Relaxed structures: AuO

In AuO, every O atom was replaced by S or Se. Each began in the structure of AuO, and the atoms and the lattice relaxed within its symmetry.

AuO (P21/c), relaxed in PBEsol (VASP):
{"group": "P2_1/c", "cell": {"a": 5.823, "b": 3.789, "c": 5.616, "beta": 110.63}, "sites": [["Au", "2a", 0, 0, 0], ["Au", "2d", 0.5, 0, 0.5], ["O", "4e", 0.1975, 0.2185, 0.8066]]}

AuO (P21/c), relaxed in TM (VASP):
{"group": "P2_1/c", "cell": {"a": 5.996, "b": 3.605, "c": 5.664, "beta": 110.76}, "sites": [["Au", "2a", 0, 0, 0], ["Au", "2d", 0.5, 0, 0.5], ["O", "4e", 0.1994, 0.2036, 0.8049]]}

AuO (P21/c), relaxed in AM05 (SIESTA):
{"group": "P2_1/c", "cell": {"a": 5.948, "b": 3.567, "c": 5.676, "beta": 110.47}, "sites": [["Au", "2a", 0, 0, 0], ["Au", "2d", 0.5, 0, 0.5], ["O", "4e", 0.203, 0.1934, 0.8009]]}

AuS (P21/c), relaxed in r2SCAN (VASP):
{"group": "P2_1/c", "cell": {"a": 6.444, "b": 4.359, "c": 6.487, "beta": 113.86}, "sites": [["Au", "2a", 0, 0, 0], ["Au", "2d", 0.5, 0, 0.5], ["S", "4e", 0.2184, 0.1572, 0.7933]]}

AuS (P21/c), relaxed in PBEsol (VASP):
{"group": "P2_1/c", "cell": {"a": 6.293, "b": 4.311, "c": 6.372, "beta": 113.3}, "sites": [["Au", "2a", 0, 0, 0], ["Au", "2d", 0.5, 0, 0.5], ["S", "4e", 0.2234, 0.146, 0.7866]]}

AuS (P21/c), relaxed in TM (VASP):
{"group": "P2_1/c", "cell": {"a": 6.292, "b": 4.444, "c": 6.331, "beta": 115.89}, "sites": [["Au", "2a", 0, 0, 0], ["Au", "2d", 0.5, 0, 0.5], ["S", "4e", 0.2215, 0.1381, 0.788]]}

AuSe (C2/c), unstable to distortion according to a learned potential, relaxed in r2SCAN (VASP):
{"group": "C2/c", "cell": {"a": 6.17, "b": 4.769, "c": 6.591, "beta": 109.68}, "sites": [["Au", "4d", 0.25, 0.25, 0.5], ["Se", "4e", 0, 0.3984, 0.75]]}

AuSe (C2/c), unstable to distortion according to a learned potential, relaxed in PBEsol (VASP):
{"group": "C2/c", "cell": {"a": 6.185, "b": 4.656, "c": 6.47, "beta": 110.35}, "sites": [["Au", "4d", 0.25, 0.25, 0.5], ["Se", "4e", 0, 0.3853, 0.75]]}

AuSe (C2/c), unstable to distortion according to a learned potential, relaxed in TM (VASP):
{"group": "C2/c", "cell": {"a": 6.042, "b": 4.86, "c": 6.434, "beta": 113.68}, "sites": [["Au", "4d", 0.25, 0.25, 0.5], ["Se", "4e", 0, 0.3782, 0.75]]}

AuSe (C2/c), unstable to distortion according to a learned potential, relaxed in AM05 (SIESTA):
{"group": "C2/c", "cell": {"a": 6.096, "b": 4.845, "c": 6.53, "beta": 113.3}, "sites": [["Au", "4d", 0.25, 0.25, 0.5], ["Se", "4e", 0, 0.3744, 0.75]]}
